Computed properties of TiMnIrPd (P42/mmc)

This crystal was derived from TiMnIrCo (F-43m) by replacing Co by Ru, then rearranging the Ti and Mn atoms into a pattern of space group P42/mmc, then replacing Ru by Pd.

How was it computed?
We optimised the atoms and lattice with plane-wave r2SCAN in our DFT code, keeping the symmetry. For comparison we relaxed it with PBEsol (our DFT code).

Computing times, on virtual CPUs of a shared Intel Xeon server
Method | k-points | One run
r2SCAN (our DFT code) | 10×10×7 | 3.5 min on 1 CPU
PBEsol (our DFT code) | 10×10×7 | 3.2 min on 1 CPU
MS1 (VASP) | 10×10×7 | not given
r2SCAN+rVV10 (our DFT code) | 10×10×7 | 83 s on 2 CPUs
PBEsol+DMFT (w2dynamics) | 10×10×6 | not given
One run is the wall time to compute the 8-atom cell from scratch, at fixed geometry with those k-points, plus any analysis of its bands, orbitals and charges, which differs between methods. DMFT's k-points and times are for primitive cells, which can have fewer atoms, and one run covers its bands and all the iterations of its loop.

The cell's proportions changed by 26% as it relaxed. r2SCAN tends to overstate a metal's moments. The formation energy's elemental references include antiferromagnetic fcc Mn. Bulk TiMnIrPd was computed with parallel spins. At its relaxed geometry under PBEsol, the lower of two antiparallel starts ends within 15 meV per magnetic atom, so the true order is left open. That test may not hold for r2SCAN, which finds much larger moments.

Where are the atoms?
The crystal is tetragonal (P42/mmc). Its primitive cell in JSON:
{"lattice_angstrom": [[2.8764, 2.8764, 0.0], [-2.8764, 2.8764, 0.0], [0.0, 0.0, 7.084]], "species": ["Ti", "Ti", "Mn", "Mn", "Pd", "Pd", "Ir", "Ir"], "fractional": [[0.0, 0.0, 0.0], [0.0, 0.0, 0.5], [0.5, 0.5, 0.5], [0.5, 0.5, 0.0], [0.5, 0.0, 0.75], [0.0, 0.5, 0.25], [0.5, 0.0, 0.25], [0.0, 0.5, 0.75]]}

What is known of its stability?
At 0 K, PBEsol finds no imaginary vibration at the zone centre.

What does the calculation predict?
Property | Method and value
Formation energy (eV/atom) | r2SCAN gives −0.655, PBEsol gives −0.488
Spin moment per atom (μB) | r2SCAN gives 0.95, PBEsol gives 0.70
Volume per atom (Å³) | r2SCAN gives 14.65, PBEsol gives 13.87
Bulk modulus (GPa) | r2SCAN gives 194, PBEsol gives 180

It has no band gap in r2SCAN. The hybrid HSE06 in our DFT code has no result, as its electronic state failed the program's own checks. The hybrid HSE03 in our DFT code has no result, as its electronic state failed the program's own checks. Dynamical mean-field theory (PBEsol+DMFT in w2dynamics; U = 6 eV and J = 0.76 eV on Mn d; U = 5.1 eV and J = 0.7 eV on Pd d; U = 3.7 eV and J = 0.57 eV on Ti d) describes the paramagnet at 600 K. Such results depend on U and J. The paramagnet is a bad metal, in which d electrons of Mn scatter too strongly to form quasiparticles, so it has no mass enhancement. It has unscreened d moments of up to 3.5 μB.